Computed properties of NbGaF3 (Pm-3m)

NbGaF3 was modelled from VInF3 (Pm-3m) by replacing V by Nb, then replacing In by Ga.

The geometry is from r2SCAN (VASP, 520 eV cutoff) under symmetry constraints. Single-point runs followed with RPA@r2SCAN (VASP). Values from PBEsol (Quantum ESPRESSO) and the machine-learned potential PET-MAD-S 1.6 follow a separate relaxation.

Computing times, on virtual CPUs of a shared Intel Xeon server
Method | k-points | One run
r2SCAN (VASP) | 8×8×8 | not given
r2SCAN (GPAW) | 8×8×8 | 76 s on 2 CPUs
PBEsol (Quantum ESPRESSO) | 8×8×8 | not given
SCAN (VASP) | 8×8×8 | not given
r2SCAN-L (VASP) | 8×8×8 | not given
RPA@r2SCAN (VASP) | n/a | not given
PET-MAD-S 1.6 | n/a | under 1 s on 1 CPU
One run is the wall time to compute the 5-atom cell from scratch, at fixed geometry with those k-points, plus any analysis of its bands, orbitals and charges, which differs between methods. The RPA's time for a cell covers about twenty starts of its program, on the primitive cell and several k-meshes, which count as one run.

A machine-learned potential finds that this structure, once disturbed, distorts and gains at least 138 meV per atom. The RPA's numerical error is about 5 meV per atom in a crystal with a clear gap and 15 in one without, or at times three times that, so it doesn't resolve smaller differences. The density of states is a broadened average over interpolated bands, and can be 20% or more from the value at the Fermi level itself.

The crystal is cubic (Pm-3m). Its primitive cell in fractional coordinates:
a, b, c = 4.237, 4.237, 4.237 Å; α, β, γ = 90°, 90°, 90°
F 0 0.5 0.5
F 0.5 0 0.5
F 0.5 0.5 0
Nb 0.5 0.5 0.5
Ga 0 0 0

Formation energy (eV/atom): r2SCAN gives −1.770, PBEsol gives −1.611, RPA@r2SCAN gives −1.668, PET-MAD-S 1.6 gives −1.808
Volume per atom (Å³): r2SCAN gives 15.21, PBEsol gives 14.76, PET-MAD-S 1.6 gives 15.45
Density of states at E_F (states/eV per atom): r2SCAN gives 1.26, PBEsol gives 1.16

It has no band gap in r2SCAN, and the states at the Fermi level are mainly Nb d. The hybrid HSE06 in the program VASP has no result, as it failed a test of convergence. The hybrid HSE03 in the program VASP has no result, as it failed a test of convergence.

At 0 K, PBEsol finds it unstable, with imaginary vibration at the zone centre (down to 46i cm⁻¹).